Crystal record: SnCSi6 (I212121)

This crystal was modelled from GeSi3 (P-4m2; itself made from Si by substitution) by replacing Ge by C, then replacing 50% of the C by Sn in an ordered pattern.

r2SCAN: meta-GGA DFT (VASP), gave the structure
HSE06: hybrid DFT (VASP), at the r2SCAN geometry
PBEsol: plane-wave DFT (GPAW), relaxed for itself

Computing times, on virtual CPUs of a shared AMD EPYC server
Method | k-points | One run
r2SCAN (VASP) | 6×6×6 | not given
r2SCAN (GPAW) | 6×6×6 | 21 min on 8 CPUs
PBEsol (GPAW) | 6×6×6 | 6.4 min on 8 CPUs
r2SCAN-L (VASP) | 6×6×6 | not given
HSE06 (VASP) | 4×4×4 | not given
One run is the wall time to compute the 16-atom cell from scratch, at fixed geometry with those k-points, plus any analysis of its bands, orbitals and charges, which differs between methods.

The formation energy's elemental references include diamond-cubic C. The density of states is a broadened average over interpolated bands, and can be 20% or more from the value at the Fermi level itself.

Band gap (eV): r2SCAN gives 0.12, HSE06 gives 0.45, PBEsol gives 0.00
Formation energy (eV/atom): r2SCAN gives 0.211, PBEsol gives 0.191
Volume per atom (Å³): r2SCAN gives 18.37, PBEsol gives 18.22
Density of states within 0.4 eV of E_F (states/eV per atom): PBEsol gives 0.09

At 0 K, the machine-learned potential PET-MAD-S 1.6 finds no imaginary vibration in a supercell of 64 atoms. In r2SCAN it is unstable against its elements.

The crystal is orthorhombic (I212121). Its primitive cell in extended XYZ format, in Å:
16
Lattice="-3.8016 3.8016 0 -3.7325 -3.7325 0 3.7671 -0.0345 10.3587" pbc="T T T"
Si -1.569 -2.163 5.179
Si -2.198 2.198 5.179
Si 0.377 0.096 7.624
Si -4.145 -0.061 7.624
Si -1.988 -1.988 0
Si -5.511 -1.71 0
Si -0.017 1.884 9.108
Si 0.017 -1.884 8.845
Si -0.096 -0.377 2.735
Si -3.671 0.412 2.735
Si -5.651 0.052 1.514
Si -1.884 0.017 1.251
Sn -3.75 -1.849 3.899
Sn -1.884 0.017 6.46
C -3.784 1.918 4.006
C 1.884 -0.017 6.353